Relaxed structures from a DFT study of interstitial O in GeSi (F-43m); ordered model, neutral

They can include metastable forms, forms that only their symmetry keeps from distorting, and reference structures, such as a clean host or a free molecule. Many lattices were held, and may come from another functional.

A supercell with the defect (32 Ge, 1 O and 32 Si atoms), relaxed in r2SCAN:
65
Lattice="0 11.1066 0 -11.1066 0 0 0 0 11.1066" pbc="T T T"
Ge -2.865 2.875 0.026
Ge 0 5.553 0
Ge -0.274 0.317 0.276
Si -4.183 1.401 1.389
Si -6.951 4.149 1.36
Si -1.406 4.203 1.407
Si -9.708 6.94 1.374
Si -4.175 6.956 1.38
Si -6.957 9.73 1.369
Si -1.418 9.687 1.418
Si -9.75 1.51 1.52
Ge -8.346 0.01 2.773
Ge -2.771 0.021 2.772
Ge -5.566 2.787 2.777
Ge -8.323 5.547 2.758
Ge -2.789 5.586 2.79
Ge -11.087 8.325 2.778
Ge -5.555 8.355 2.763
Ge -0.026 2.876 2.867
Si -6.926 6.933 4.136
Si -4.134 9.729 4.135
Si -6.948 1.395 4.16
Si -1.389 1.401 4.183
Si -9.704 4.215 4.205
Si -4.164 4.169 4.164
Si -1.379 6.956 4.175
Si -9.711 9.72 4.167
Ge -5.49 0.022 5.49
Ge -5.549 5.555 5.55
Ge -8.308 8.315 5.523
Ge -11.098 0.003 5.555
Ge -8.338 2.776 5.562
Ge -2.777 2.787 5.566
Ge -11.101 5.57 5.57
Ge -2.762 8.355 5.555
Si -6.815 9.682 6.816
Si -4.16 1.395 6.948
Si -6.936 4.16 6.937
Si -9.697 6.933 6.926
Si -4.135 6.933 6.927
Si -9.693 1.356 6.954
Si -1.36 4.149 6.951
Si -1.37 9.731 6.957
Ge -8.163 11.047 8.163
Ge -2.774 0.01 8.345
Ge -5.562 2.776 8.339
Ge -8.324 5.542 8.325
Ge -2.757 5.547 8.323
Ge -11.086 8.299 8.301
Ge -5.522 8.314 8.308
Ge -11.094 2.746 8.355
Si -9.484 9.598 9.486
Si -6.954 1.356 9.694
Si -1.518 1.508 9.75
Si -9.72 4.162 9.72
Si -4.203 4.214 9.705
Si -6.923 6.931 9.698
Si -1.374 6.94 9.709
Si -4.167 9.72 9.712
O -10.159 10.887 10.172
Ge -5.555 0.003 11.098
Ge -8.355 2.746 11.095
Ge -5.568 5.569 11.102
Ge -8.298 8.296 11.086
Ge -2.777 8.325 11.087

A supercell with the defect (108 Ge, 1 O and 108 Si atoms), relaxed in r2SCAN:
217
Lattice="0 16.6599 0 -16.6599 0 0 0 0 16.6599" pbc="T T T"
Ge -5.559 0.006 0.004
Ge -8.335 2.778 0
Ge -2.873 2.876 0.033
Ge -11.115 5.545 0
Ge -5.59 5.59 0.009
Ge -0.006 5.558 0.006
Ge -13.883 8.329 -0.001
Ge -8.337 8.332 0.002
Ge -2.779 8.332 0.001
Ge -5.554 11.106 0
Ge -0.297 0.317 0.298
Si -9.724 1.384 1.385
Si -4.192 1.404 1.404
Si -12.51 4.144 1.376
Si -6.956 4.172 1.392
Si -1.412 4.204 1.412
Si -15.273 6.943 1.391
Si -9.728 6.939 1.387
Si -4.18 6.96 1.395
Si -12.495 9.72 1.385
Si -6.951 9.724 1.388
Si -1.389 9.717 1.388
Si -15.266 12.493 1.374
Si -9.726 12.501 1.387
Si -4.163 12.493 1.385
Si -12.513 15.273 1.369
Si -6.945 15.272 1.39
Si -15.308 1.509 1.524
Si -1.454 15.252 1.454
Ge -13.905 0.002 2.773
Ge -8.334 0.001 2.776
Ge -2.817 0.018 2.817
Ge -11.113 2.773 2.772
Ge -5.573 2.788 2.791
Ge -13.884 5.55 2.773
Ge -8.34 5.557 2.78
Ge -2.796 5.583 2.796
Ge -11.109 8.332 2.775
Ge -5.564 8.344 2.783
Ge -0.001 8.332 2.779
Ge -13.886 11.109 2.774
Ge -8.336 11.115 2.775
Ge -2.776 11.107 2.775
Ge -16.649 13.882 2.778
Ge -11.121 13.895 2.77
Ge -5.551 13.886 2.774
Ge -0.033 2.878 2.874
Si -12.503 1.385 4.16
Si -6.955 1.391 4.173
Si -1.404 1.404 4.192
Si -15.272 4.224 4.222
Si -9.727 4.164 4.164
Si -4.175 4.173 4.175
Si -12.495 6.939 4.159
Si -6.948 6.944 4.167
Si -1.395 6.96 4.18
Si -15.271 9.718 4.165
Si -9.719 9.719 4.161
Si -4.169 9.726 4.169
Si -12.498 12.497 4.162
Si -6.942 12.498 4.162
Si -1.385 12.493 4.163
Si -15.277 15.275 4.173
Si -9.724 15.272 4.162
Si -4.186 15.275 4.186
Ge -13.883 8.326 5.549
Ge -11.106 11.107 5.546
Ge -8.328 13.887 5.547
Ge -11.11 0.003 5.551
Ge -5.561 0.008 5.561
Ge -0.004 0.006 5.559
Ge -13.885 2.78 5.556
Ge -8.339 2.782 5.556
Ge -2.791 2.789 5.573
Ge -11.11 5.555 5.552
Ge -5.56 5.56 5.56
Ge -0.009 5.591 5.59
Ge -8.332 8.333 5.553
Ge -2.783 8.344 5.564
Ge -5.555 11.114 5.554
Ge 0 11.106 5.554
Ge -13.884 13.883 5.554
Ge -2.774 13.886 5.551
Si -15.272 1.391 6.946
Si -9.722 1.389 6.942
Si -12.495 4.165 6.942
Si -6.946 4.166 6.946
Si -9.719 6.94 6.94
Si -4.167 6.944 6.947
Si -12.491 9.711 6.931
Si -6.941 9.719 6.94
Si -15.271 12.492 6.941
Si -9.713 12.491 6.931
Si -4.162 12.498 6.941
Si -12.494 15.27 6.94
Si -6.934 15.27 6.934
Si -1.39 15.272 6.945
Si -4.173 1.391 6.955
Si -1.392 4.172 6.955
Si -15.269 6.958 6.961
Si -1.388 9.724 6.951
Ge -13.88 0 8.328
Ge -8.307 0.004 8.307
Ge -2.776 0.001 8.334
Ge -11.108 2.779 8.33
Ge -5.557 2.782 8.339
Ge 0 2.778 8.335
Ge -13.884 5.55 8.332
Ge -8.332 5.554 8.332
Ge -2.78 5.558 8.34
Ge -11.106 8.327 8.327
Ge -5.553 8.333 8.332
Ge -0.002 8.333 8.338
Ge -13.878 11.094 8.316
Ge -8.327 11.106 8.327
Ge -2.775 11.115 8.335
Ge -16.658 13.882 8.329
Ge -11.096 13.88 8.316
Ge -5.547 13.887 8.328
Si -12.492 1.387 9.716
Si -6.942 1.389 9.722
Si -1.385 1.384 9.724
Si -15.269 4.161 9.724
Si -9.72 4.164 9.72
Si -4.164 4.164 9.727
Si -12.493 6.935 9.717
Si -6.94 6.94 9.719
Si -1.387 6.939 9.728
Si -15.265 9.708 9.71
Si -9.713 9.712 9.713
Si -4.161 9.719 9.719
Si -12.482 12.477 9.694
Si -6.931 12.491 9.713
Si -1.387 12.501 9.726
Si -15.265 15.265 9.715
Si -9.675 15.264 9.675
Si -4.162 15.273 9.724
Ge -11.037 0.003 11.037
Ge -5.551 0.003 11.109
Ge -13.889 2.767 11.116
Ge -8.33 2.779 11.108
Ge -2.772 2.773 11.113
Ge -11.109 5.548 11.109
Ge 0 5.545 11.114
Ge -5.552 5.555 11.11
Ge -13.881 8.32 11.103
Ge -8.327 8.327 11.106
Ge -2.775 8.332 11.109
Ge -16.654 11.088 11.085
Ge -11.099 11.098 11.099
Ge -5.546 11.107 11.106
Ge -13.861 13.864 11.075
Ge -8.316 13.88 11.096
Ge -2.771 13.895 11.121
Ge -16.651 16.654 11.107
Si -12.377 15.233 12.377
Si -15.253 1.35 12.509
Si -9.716 1.387 12.492
Si -4.161 1.385 12.503
Si -1.376 4.144 12.509
Si -12.499 4.158 12.499
Si -6.942 4.165 12.495
Si -15.272 6.936 12.498
Si -9.717 6.935 12.493
Si -4.159 6.939 12.495
Si -12.486 9.703 12.486
Si -6.931 9.711 12.491
Si -1.385 9.72 12.495
Si -15.25 12.456 12.454
Si -9.694 12.476 12.482
Si -4.162 12.497 12.498
Si -6.94 15.27 12.494
Si -1.369 15.273 12.512
Ge -13.73 16.599 13.729
Ge -16.633 13.826 13.834
Ge -8.328 0 13.88
Ge -2.774 0.002 13.904
Ge -16.653 2.746 13.91
Ge -11.117 2.767 13.889
Ge -5.556 2.78 13.885
Ge -13.888 5.546 13.887
Ge -8.332 5.55 13.884
Ge -2.773 5.55 13.884
Ge -11.103 8.32 13.881
Ge -5.549 8.326 13.883
Ge 0.001 8.329 13.883
Ge -13.871 11.088 13.87
Ge -8.316 11.094 13.878
Ge -2.774 11.109 13.886
Ge -11.075 13.864 13.861
Ge -5.554 13.883 13.884
Si -15.039 15.121 15.04
Si -12.452 12.454 15.25
Si -12.509 1.35 15.252
Si -6.946 1.391 15.272
Si -1.523 1.507 15.307
Si -15.281 4.161 15.281
Si -9.724 4.161 15.269
Si -4.222 4.223 15.272
Si -12.498 6.936 15.272
Si -1.391 6.943 15.273
Si -6.961 6.957 15.269
Si -15.268 9.715 15.268
Si -9.71 9.707 15.265
Si -4.165 9.718 15.271
Si -6.942 12.492 15.271
Si -1.374 12.493 15.266
Si -9.715 15.265 15.265
Si -4.174 15.275 15.277
O -15.758 16.357 15.771
Ge -13.833 13.824 16.632
Ge -2.778 13.882 16.649
Ge -13.911 2.746 16.654
Ge -16.657 11.102 16.657
Ge -11.084 11.088 16.654
Ge -8.33 13.882 16.658
Ge -11.107 16.653 16.651

A supercell with the defect (32 Ge, 1 O and 32 Si atoms), relaxed in HSE06 with r2SCAN's correction to the forces for the k-mesh:
65
Lattice="0 11.0927 0 -11.0927 0 0 0 0 11.0927" pbc="T T T"
Ge -2.864 2.862 0.03
Ge -0.007 5.542 0.005
Ge -5.563 5.553 0.001
Ge -0.281 0.31 0.284
Si -4.187 1.393 1.393
Si -6.951 4.139 1.365
Si -1.412 4.191 1.411
Si -9.705 6.925 1.378
Si -4.177 6.941 1.385
Si -6.957 9.71 1.372
Si -1.43 9.671 1.429
Si -9.749 1.506 1.527
Ge -8.343 0.006 2.773
Ge -2.779 0.018 2.777
Ge -5.566 2.779 2.778
Ge -8.319 5.537 2.76
Ge -2.792 5.574 2.791
Ge -11.08 8.312 2.779
Ge -5.555 8.34 2.764
Ge -0.033 2.872 2.872
Si -6.926 6.919 4.137
Si -4.14 9.711 4.138
Si -6.948 1.386 4.16
Si -1.397 1.395 4.185
Si -9.699 4.206 4.208
Si -4.167 4.158 4.165
Si -1.384 6.941 4.175
Si -9.707 9.703 4.167
Ge -5.492 0.018 5.49
Ge -5.549 5.544 5.547
Ge -8.304 8.302 5.521
Ge -11.092 -0.001 5.551
Ge -8.334 2.768 5.559
Ge -2.781 2.78 5.565
Ge -0.001 5.56 5.569
Ge -2.766 8.339 5.551
Si -6.818 9.666 6.816
Si -4.164 1.388 6.946
Si -6.935 4.147 6.934
Si -1.367 4.14 6.949
Si -9.692 6.92 6.924
Si -4.138 6.918 6.924
Si -9.691 1.349 6.95
Si -1.377 9.712 6.952
Ge -8.166 11.029 8.161
Ge -2.777 0.005 8.338
Ge -11.087 2.74 8.348
Ge -5.562 2.768 8.335
Ge -8.319 5.53 8.318
Ge -2.761 5.537 8.318
Ge -11.081 8.284 8.294
Ge -5.522 8.301 8.302
Si -9.476 9.572 9.483
Si -6.956 1.349 9.689
Si -1.52 1.496 9.742
Si -9.715 4.152 9.714
Si -4.202 4.199 9.699
Si -6.916 6.91 9.69
Si -1.381 6.927 9.704
Si -4.17 9.702 9.706
O -10.139 10.843 10.203
Ge -8.352 2.739 11.088
Ge -8.287 8.271 11.075
Ge -2.782 8.312 11.079
Ge -5.556 11.091 11.088

A supercell with the defect (32 Ge, 1 O and 32 Si atoms), relaxed in PBEsol with r2SCAN's correction to the forces for the k-mesh:
65
Lattice="0 11.1205 0 -11.1205 0 0 0 0 11.1205" pbc="T T T"
Ge -2.881 2.879 0.033
Ge -5.588 5.576 0.003
Ge -0.007 5.554 0.007
Ge -0.285 0.318 0.285
Si -4.193 1.392 1.397
Si -6.966 4.139 1.364
Si -1.417 4.202 1.416
Si -9.727 6.936 1.385
Si -4.192 6.958 1.392
Si -6.974 9.738 1.381
Si -1.418 9.678 1.418
Si -9.77 1.51 1.536
Ge -8.363 0.004 2.785
Ge -2.77 0.011 2.769
Ge -5.577 2.781 2.786
Ge -8.336 5.541 2.764
Ge -2.802 5.588 2.801
Ge -11.104 8.323 2.791
Ge -5.571 8.363 2.776
Ge -0.035 2.882 2.884
Si -6.943 6.93 4.146
Si -4.141 9.738 4.141
Si -6.967 1.391 4.173
Si -1.398 1.392 4.192
Si -9.722 4.221 4.224
Si -4.178 4.165 4.177
Si -1.392 6.958 4.191
Si -9.731 9.723 4.181
Ge -5.497 0.023 5.497
Ge -8.326 8.315 5.535
Ge -8.358 2.774 5.578
Ge -2.787 2.781 5.577
Ge -5.564 5.554 5.563
Ge -0.003 5.578 5.59
Ge -2.776 8.362 5.569
Ge -11.118 11.118 5.567
Si -6.819 9.678 6.819
Si -4.146 6.93 6.942
Si -9.71 1.346 6.971
Si -4.175 1.392 6.967
Si -1.365 4.139 6.966
Si -6.955 4.158 6.954
Si -9.719 6.943 6.952
Si -1.383 9.738 6.972
Ge -8.169 11.049 8.167
Ge -8.344 5.544 8.343
Ge -2.764 5.541 8.335
Ge -11.114 8.314 8.328
Ge -5.535 8.314 8.325
Ge -2.787 0.004 8.361
Ge -11.111 2.737 8.372
Ge -5.579 2.775 8.358
Si -9.506 9.62 9.508
Si -6.972 1.346 9.709
Si -9.741 4.159 9.74
Si -4.222 4.219 9.722
Si -6.949 6.939 9.718
Si -1.386 6.937 9.727
Si -4.182 9.723 9.731
Si -1.534 1.506 9.767
O -10.151 10.956 10.173
Ge -8.374 2.737 11.112
Ge -8.325 8.308 11.111
Ge -2.792 8.323 11.104
Ge -5.569 11.117 11.117
